Relaxed structures: Ti2AlCu

One point defect at a time was put into Ti2AlCu: Ti-on-Cu antisite; N interstitial; H interstitial. The perfect cell has 32 atoms. Its lattice was held, and the atoms relaxed.

A neutral Ti-on-Cu antisite in Ti2AlCu (P4/mmm), 32-atom cell, relaxed in PBEsol (VASP):
{"group": "I4/mmm", "cell": {"a": 7.897, "c": 15.108}, "sites": [["Al", "4d", 0, 0.5, 0.25], ["Al", "4e", 0, 0, 0.2493], ["Al", "8f", 0.25, 0.25, 0.25], ["Cu", "2b", 0, 0, 0.5], ["Cu", "4c", 0, 0.5, 0], ["Cu", "8h", 0.2437, 0.2437, 0.5], ["Ti", "2a", 0, 0, 0], ["Ti", "16n", 0, 0.2495, 0.3796], ["Ti", "16n", 0, 0.2527, 0.1201]]}

A neutral N interstitial in Ti2AlCu (P4/mmm), 32-atom cell, relaxed in PBEsol (VASP):
{"group": "I4mm", "cell": {"a": 7.897, "c": 15.108}, "sites": [["Al", "2a", 0, 0, 0.2564], ["Al", "2a", 0, 0, 0.7507], ["Al", "4b", 0, 0.5, 0.2499], ["Al", "8c", 0.2486, 0.2486, 0.7507], ["Cu", "2a", 0, 0, 0.4976], ["Cu", "2a", 0, 0, 0.9943], ["Cu", "4b", 0, 0.5, 0.499], ["Cu", "8c", 0.249, 0.249, 0.5], ["N", "2a", 0, 0, 0.1263], ["Ti", "8d", 0, 0.2459, 0.6188], ["Ti", "8d", 0, 0.2509, 0.3806], ["Ti", "8d", 0, 0.251, 0.8812], ["Ti", "8d", 0, 0.2549, 0.1177]]}

A neutral H interstitial in Ti2AlCu (P4/mmm), 32-atom cell, relaxed in PBEsol (VASP):
{"group": "I4mm", "cell": {"a": 7.897, "c": 15.108}, "sites": [["Al", "2a", 0, 0, 0.0119], ["Al", "2a", 0, 0, 0.5076], ["Al", "4b", 0, 0.5, 0.008], ["Al", "8c", 0.25, 0.25, 0.0078], ["Cu", "2a", 0, 0, 0.2576], ["Cu", "2a", 0, 0, 0.7532], ["Cu", "4b", 0, 0.5, 0.2576], ["Cu", "8c", 0.25, 0.25, 0.2577], ["H", "2a", 0, 0, 0.8687], ["Ti", "8d", 0, 0.2503, 0.1393], ["Ti", "8d", 0, 0.2505, 0.3762], ["Ti", "8d", 0, 0.2508, 0.6389], ["Ti", "8d", 0, 0.2519, 0.8772]]}
